MgZnHgTe3 (C2221)

MgZnHgTe3 was modelled from PbCdHgS3 (Imm2; itself made from CdS by substitution) by replacing S by Te, then replacing Cd by Zn, then replacing Pb by Mg, then rearranging the Hg and Mg atoms into a pattern of space group C2221.

We optimised the atoms and lattice with plane-wave PBEsol, keeping the symmetry. We then ran r2SCAN+D3(BJ)-ATM on the result. For comparison we relaxed it with the machine-learned potential PET-MAD-S 1.6.

Computing times, on virtual CPUs of a shared Intel Xeon (Granite Rapids) server
Method | k-points | One run
PBEsol | 4×4×4 | 4.1 min on 1 CPU
r2SCAN+D3(BJ)-ATM | 4×4×4 | 4.1 min on 1 CPU
PET-MAD-S 1.6 | n/a | under 1 s on 1 CPU
One run is the wall time to compute the 12-atom cell from scratch, at fixed geometry with those k-points, plus any analysis of its bands, orbitals and charges, which differs between methods.

Spin-orbit coupling is left out of the properties listed below, though the crystal holds Hg and Te.

data_MgZnHgTe3
_symmetry_space_group_name_H-M 'C2221'
_symmetry_Int_Tables_number 20
_cell_length_a 6.286
_cell_length_b 19.249
_cell_length_c 6.305
_cell_angle_alpha 90
_cell_angle_beta 90
_cell_angle_gamma 90
loop_
_atom_site_label
_atom_site_fract_x
_atom_site_fract_y
_atom_site_fract_z
Te1 0.2465 0.675 0.0032
Te2 0.2538 0 0
Zn1 0 0.2499 0.25
Hg1 0 0.0882 0.75
Mg1 0 0.5864 0.25

At 0 K, PET-MAD-S 1.6 finds no imaginary vibration in a supercell of 48 atoms.

Band gap (eV): PBEsol gives 0.83, r2SCAN+D3(BJ)-ATM gives 1.38
Formation energy (eV/atom): PBEsol gives −0.440, PET-MAD-S 1.6 gives −0.619
Volume per atom (Å³): PBEsol gives 31.79, PET-MAD-S 1.6 gives 32.43
Bulk modulus (GPa): PET-MAD-S 1.6 gives 41
Harmonic-mean electron mass (m_e): PBEsol gives 0.080, r2SCAN+D3(BJ)-ATM gives 0.124

In PBEsol the gap is direct in this ordered cell; the valence edge is mainly Te p.